Al5InGa2Te4Se4 (Pm)

This crystal was derived from In3GaTe2Se2 (R3m; itself made from InSe by substitution) by replacing 83.3% of the In by Al in an ordered pattern.

The geometry is from HSE06+D3 (VASP, 450 eV cutoff) under symmetry constraints. Values from r2SCAN+D3(BJ) (VASP) and the machine-learned potential PET-MAD-S 1.6+D3(BJ) follow a separate relaxation.

Computing times, on virtual CPUs of a shared Intel Xeon server
Method | k-points | One run
HSE06+D3 (VASP) | 3×2×1 | 4.1 min on 6 CPUs
r2SCAN+D3(BJ) (VASP) | 6×3×2 | 6.1 min on 2 CPUs
r2SCAN+D4 (VASP) | 6×3×2 | 28 min on 1 CPU
mTASK (VASP) | 6×3×2 | 42 min on 1 CPU
PET-MAD-S 1.6+D3(BJ) | n/a | under 1 s on 1 CPU
One run is the wall time to compute the 16-atom cell from scratch, at fixed geometry with those k-points, plus any analysis of its bands, orbitals and charges, which differs between methods. Semilocal runs correct the energies, forces and stresses of HSE06+D3 (VASP) for a coarse k-mesh, and a single run's time leaves them out.

Spin-orbit coupling is left out of the properties listed below, though the crystal holds Te. HSE06+D3 (VASP): In tests on layered crystals, this functional mostly had a layer's own lattice within 1%, but put the layers 2 to 3% too far apart. The HSE06+D3 k-mesh is coarse, which can put its gap about 0.1 eV off.

The crystal is monoclinic (Pm). Its primitive cell in fractional coordinates:
a, b, c = 3.941, 6.817, 17.312 Å; α, β, γ = 82.54°, 90°, 90°
Ga 0.5 0.4484 0.1576
Ga 0 0.9478 0.1575
Se 0.5 0.1825 0.9524
Se 0 0.6823 0.952
Se 0 0.594 0.221
Se 0.5 0.0936 0.2207
Al 0.5 0.4963 0.0121
Al 0 0.9959 0.0121
Al 0 0.4368 0.6625
Al 0 0.4889 0.512
Al 0.5 0.0046 0.4975
In 0.5 0.9606 0.6508
Te 0.5 0.6804 0.4328
Te 0 0.1983 0.4235
Te 0.5 0.5835 0.7361
Te 0 0.0906 0.7457

At 0 K, PET-MAD-S 1.6+D3(BJ) finds no imaginary vibration in a supercell of 64 atoms.

Method | Band gap (eV) | Formation energy (eV/atom) | Volume per atom (Å³) | Bulk modulus (GPa)
HSE06+D3 | 1.48 | n/a | 28.82 | n/a
r2SCAN+D3(BJ) | 1.10 | −0.550 | 28.30 | n/a
PET-MAD-S 1.6+D3(BJ) | n/a | −0.559 | 28.17 | 27

In HSE06+D3 the gap is direct in this ordered cell; the valence edge is mainly Te p. Rev-vdW-DF2 in the program VASP disagrees on the band gap, giving 0.53 eV. mTASK in the program VASP disagrees on the band gap, giving 1.98 eV.